Relaxed structures: Sn6GeSi5

Biaxial strain was applied to Sn6GeSi5 in the (11-20) plane. Positive strain is tensile. Indices refer to the conventional cell of the ordered crystal (P3m1). The atoms and the rest of the lattice relaxed, so that the only stress is the imposed one.

Sn6GeSi5 (P3m1), relaxed in vdW-DF3-opt2 (Quantum ESPRESSO):
{"group": "P3m1", "cell": {"a": 4.241, "c": 21.19}, "sites": [["Ge", "1a", 0, 0, 0.1835], ["Si", "1a", 0, 0, 0.5407], ["Si", "1a", 0, 0, 0.6534], ["Si", "1c", "2/3", "1/3", 0.0154], ["Si", "1c", "2/3", "1/3", 0.6848], ["Si", "1c", "2/3", "1/3", 0.7975], ["Sn", "1a", 0, 0, 0.3078], ["Sn", "1a", 0, 0, 0.8395], ["Sn", "1a", 0, 0, 0.9733], ["Sn", "1c", "2/3", "1/3", 0.1391], ["Sn", "1c", "2/3", "1/3", 0.366], ["Sn", "1c", "2/3", "1/3", 0.499]]}

Sn6GeSi5 (P3m1), -1.5% biaxial strain in the (11-20) plane, relaxed in r2SCAN (VASP):
{"group": "Cm", "cell": {"a": 7.23, "b": 4.28, "c": 20.813, "beta": 90.0}, "sites": [["Ge", "2a", 0.0025, 0, 0.1832], ["Si", "2a", 0.0015, 0, 0.6534], ["Si", "2a", 0.0028, 0, 0.5401], ["Si", "2a", 0.1642, 0.5, 0.7979], ["Si", "2a", 0.1643, 0.5, 0.0151], ["Si", "2a", 0.165, 0.5, 0.6847], ["Sn", "2a", 0.0004, 0, 0.974], ["Sn", "2a", 0.0006, 0, 0.8391], ["Sn", "2a", 0.0019, 0, 0.3083], ["Sn", "2a", 0.1645, 0.5, 0.3654], ["Sn", "2a", 0.166, 0.5, 0.1394], ["Sn", "2a", 0.1663, 0.5, 0.4993]]}

Sn6GeSi5 (P3m1), -1.5% biaxial strain in the (11-20) plane, relaxed in PBEsol (GPAW):
{"group": "Cm", "cell": {"a": 7.187, "b": 4.275, "c": 20.757, "beta": 90.0}, "sites": [["Ge", "2a", 0.0031, 0, 0.1829], ["Si", "2a", 0.0022, 0, 0.6547], ["Si", "2a", 0.0048, 0, 0.5411], ["Si", "2a", 0.1628, 0.5, 0.7975], ["Si", "2a", 0.1632, 0.5, 0.0144], ["Si", "2a", 0.1639, 0.5, 0.6839], ["Sn", "2a", 0.0001, 0, 0.9731], ["Sn", "2a", 0.0001, 0, 0.8383], ["Sn", "2a", 0.0032, 0, 0.308], ["Sn", "2a", 0.1638, 0.5, 0.3669], ["Sn", "2a", 0.1655, 0.5, 0.1386], ["Sn", "2a", 0.1672, 0.5, 0.5007]]}

Sn6GeSi5 (P3m1), -0.75% biaxial strain in the (11-20) plane, relaxed in r2SCAN (VASP):
{"group": "Cm", "cell": {"a": 7.285, "b": 4.26, "c": 20.972, "beta": 90.0}, "sites": [["Ge", "2a", 0.0012, 0, 0.1835], ["Si", "2a", 0.001, 0, 0.653], ["Si", "2a", 0.0018, 0, 0.5402], ["Si", "2a", 0.1651, 0.5, 0.7977], ["Si", "2a", 0.1652, 0.5, 0.0154], ["Si", "2a", 0.1655, 0.5, 0.6849], ["Sn", "2a", 0, 0, 0.8392], ["Sn", "2a", 0.0012, 0, 0.3083], ["Sn", "2a", 0.1659, 0.5, 0.3654], ["Sn", "2a", 0.1663, 0.5, 0.1394], ["Sn", "2a", 0.1668, 0.5, 0.499], ["Sn", "2a", 0.5, 0.5, 0.974]]}

Sn6GeSi5 (P3m1), -0.75% biaxial strain in the (11-20) plane, relaxed in PBEsol (GPAW):
{"group": "Cm", "cell": {"a": 7.241, "b": 4.243, "c": 20.915, "beta": 90.0}, "sites": [["Ge", "2a", 0.0022, 0, 0.1831], ["Si", "2a", 0.0006, 0, 0.6544], ["Si", "2a", 0.001, 0, 0.5413], ["Si", "2a", 0.1653, 0.5, 0.7973], ["Si", "2a", 0.1654, 0.5, 0.0146], ["Si", "2a", 0.1657, 0.5, 0.6841], ["Sn", "2a", 0.0005, 0, 0.9729], ["Sn", "2a", 0.0005, 0, 0.8385], ["Sn", "2a", 0.0018, 0, 0.3079], ["Sn", "2a", 0.1648, 0.5, 0.367], ["Sn", "2a", 0.1656, 0.5, 0.5005], ["Sn", "2a", 0.1667, 0.5, 0.1384]]}

Sn6GeSi5 (P3m1), +0.75% biaxial strain in the (11-20) plane, relaxed in r2SCAN (VASP):
{"group": "Cm", "cell": {"a": 7.395, "b": 4.216, "c": 21.289, "beta": 90.0}, "sites": [["Ge", "2a", 0.0007, 0, 0.8163], ["Si", "2a", 0.0007, 0, 0.3473], ["Si", "2a", 0.0012, 0, 0.4594], ["Si", "2a", 0.3322, 0, 0.9843], ["Si", "2a", 0.3325, 0, 0.2028], ["Si", "2a", 0.3329, 0, 0.3148], ["Sn", "2a", 0.0002, 0, 0.0263], ["Sn", "2a", 0.0005, 0, 0.1607], ["Sn", "2a", 0.0011, 0, 0.6918], ["Sn", "2a", 0.3323, 0, 0.6345], ["Sn", "2a", 0.3326, 0, 0.8608], ["Sn", "2a", 0.3331, 0, 0.5011]]}

Sn6GeSi5 (P3m1), +0.75% biaxial strain in the (11-20) plane, relaxed in PBEsol (GPAW):
{"group": "Cm", "cell": {"a": 7.351, "b": 4.185, "c": 21.231, "beta": 90.0}, "sites": [["Ge", "2a", 0.0004, 0, 0.8166], ["Si", "2a", 0.0014, 0, 0.3463], ["Si", "2a", 0.0031, 0, 0.4584], ["Si", "2a", 0.3309, 0, 0.9849], ["Si", "2a", 0.3318, 0, 0.203], ["Si", "2a", 0.3326, 0, 0.3153], ["Sn", "2a", 0.0002, 0, 0.161], ["Sn", "2a", 0.002, 0, 0.6924], ["Sn", "2a", 0.3318, 0, 0.8618], ["Sn", "2a", 0.3321, 0, 0.633], ["Sn", "2a", 0.3346, 0, 0.5], ["Sn", "2a", 0.4992, 0.5, 0.0271]]}

Sn6GeSi5 (P3m1), +1.5% biaxial strain in the (11-20) plane, relaxed in r2SCAN (VASP):
{"group": "Cm", "cell": {"a": 7.45, "b": 4.19, "c": 21.447, "beta": 90.0}, "sites": [["Ge", "2a", 0.0018, 0, 0.8164], ["Si", "2a", 0.0011, 0, 0.3471], ["Si", "2a", 0.0024, 0, 0.4587], ["Si", "2a", 0.3308, 0, 0.9844], ["Si", "2a", 0.3317, 0, 0.2031], ["Si", "2a", 0.3327, 0, 0.3147], ["Sn", "2a", 0.0001, 0, 0.0266], ["Sn", "2a", 0.001, 0, 0.1609], ["Sn", "2a", 0.0027, 0, 0.6923], ["Sn", "2a", 0.3309, 0, 0.6338], ["Sn", "2a", 0.332, 0, 0.8614], ["Sn", "2a", 0.3328, 0, 0.5005]]}

Sn6GeSi5 (P3m1), +1.5% biaxial strain in the (11-20) plane, relaxed in PBEsol (GPAW):
{"group": "Cm", "cell": {"a": 7.406, "b": 4.169, "c": 21.389, "beta": 90.0}, "sites": [["Ge", "2a", 0.0011, 0, 0.8166], ["Si", "2a", 0.0016, 0, 0.3465], ["Si", "2a", 0.0036, 0, 0.4582], ["Si", "2a", 0.3301, 0, 0.9848], ["Si", "2a", 0.3314, 0, 0.2032], ["Si", "2a", 0.3326, 0, 0.3151], ["Sn", "2a", 0.0009, 0, 0.1609], ["Sn", "2a", 0.0027, 0, 0.6925], ["Sn", "2a", 0.3312, 0, 0.6331], ["Sn", "2a", 0.3313, 0, 0.8619], ["Sn", "2a", 0.334, 0, 0.5001], ["Sn", "2a", 0.4995, 0.5, 0.0272]]}

Sn6GeSi5 (P3m1), +1.5% biaxial strain in the (11-20) plane, relaxed in vdW-DF3-opt2 (Quantum ESPRESSO):
{"group": "Cm", "cell": {"a": 7.454, "b": 4.198, "c": 21.515, "beta": 90.0}, "sites": [["Ge", "2a", 0.0006, 0, 0.8167], ["Si", "2a", 0.0016, 0, 0.3468], ["Si", "2a", 0.0037, 0, 0.4585], ["Si", "2a", 0.3303, 0, 0.9845], ["Si", "2a", 0.3317, 0, 0.2029], ["Si", "2a", 0.3329, 0, 0.3147], ["Sn", "2a", 0.001, 0, 0.1604], ["Sn", "2a", 0.0025, 0, 0.6929], ["Sn", "2a", 0.3309, 0, 0.8615], ["Sn", "2a", 0.3312, 0, 0.6334], ["Sn", "2a", 0.3341, 0, 0.5006], ["Sn", "2a", 0.4996, 0.5, 0.027]]}

Sn6GeSi5 (P3m1), +1.5% biaxial strain in the (11-20) plane, other dimensions held, relaxed in r2SCAN (VASP):
{"group": "Cm", "cell": {"a": 7.45, "b": 4.238, "c": 21.447, "beta": 90.0}, "sites": [["Ge", "2a", 0.0007, 0, 0.8162], ["Si", "2a", 0.0007, 0, 0.3476], ["Si", "2a", 0.0014, 0, 0.4594], ["Si", "2a", 0.3319, 0, 0.9842], ["Si", "2a", 0.3326, 0, 0.2028], ["Si", "2a", 0.3331, 0, 0.3147], ["Sn", "2a", 0, 0, 0.0261], ["Sn", "2a", 0.0007, 0, 0.1608], ["Sn", "2a", 0.0011, 0, 0.6916], ["Sn", "2a", 0.3321, 0, 0.6347], ["Sn", "2a", 0.3324, 0, 0.8607], ["Sn", "2a", 0.3332, 0, 0.5012]]}

Sn6GeSi5 (P3m1), +1.5% biaxial strain in the (11-20) plane, other dimensions held, relaxed in PBEsol (GPAW):
{"group": "Cm", "cell": {"a": 7.406, "b": 4.212, "c": 21.389, "beta": 90.0}, "sites": [["Ge", "2a", 0.0002, 0, 0.8167], ["Si", "2a", 0.0014, 0, 0.3466], ["Si", "2a", 0.0031, 0, 0.4584], ["Si", "2a", 0.3308, 0, 0.9848], ["Si", "2a", 0.3319, 0, 0.203], ["Si", "2a", 0.3328, 0, 0.3151], ["Sn", "2a", 0.0003, 0, 0.161], ["Sn", "2a", 0.0021, 0, 0.6923], ["Sn", "2a", 0.3316, 0, 0.8617], ["Sn", "2a", 0.3321, 0, 0.6333], ["Sn", "2a", 0.3346, 0, 0.5001], ["Sn", "2a", 0.4991, 0.5, 0.027]]}
